Relaxed structures: KScZr2O6

In KScZr2O6, every Sc atom was replaced by Al, La or Bi. Each began in the structure of KScZr2O6, and the atoms and the lattice relaxed within its symmetry.

KAlZr2O6 (Amm2), unstable to distortion according to a learned potential, relaxed in PBE (VASP):
{"group": "Amm2", "cell": {"a": 7.311, "b": 5.727, "c": 8.898}, "sites": [["Al", "2b", 0.5, 0, 0.196], ["K", "2a", 0, 0, 0.1643], ["O", "2a", 0, 0, 0.4844], ["O", "2b", 0.5, 0, 0.4025], ["O", "8f", 0.318, 0.2267, 0.1584], ["Zr", "4c", 0.2712, 0, 0.5395]]}

KBiZr2O6 (Amm2), unstable to distortion according to a learned potential, relaxed in PBE (VASP):
{"group": "Amm2", "cell": {"a": 8.371, "b": 5.863, "c": 6.044}, "sites": [["Bi", "2b", 0.5, 0, 0.0999], ["K", "2a", 0, 0, 0.0113], ["O", "2a", 0, 0, 0.4943], ["O", "2b", 0.5, 0, 0.4581], ["O", "8f", 0.2744, 0.2347, 0.2209], ["Zr", "4c", 0.2446, 0, 0.5064]]}
